Relaxed structures: Ce2RuFeSi2

In Ce2RuFeSi2, a fraction x of the Ru atoms was replaced by Ir. Every composition used one cell of 12 atoms with 2 of these sites, and the atoms and the lattice relaxed.

Ce2IrFeSi2 (P-4m2), spin-polarized, relaxed in PBEsol (VASP):
{"group": "P-4m2", "cell": {"a": 4.024, "c": 6.833}, "sites": [["Ce", "2g", 0, 0.5, 0.674], ["Fe", "1a", 0, 0, 0], ["Ir", "1b", 0.5, 0.5, 0], ["Si", "2g", 0, 0.5, 0.1875]]}
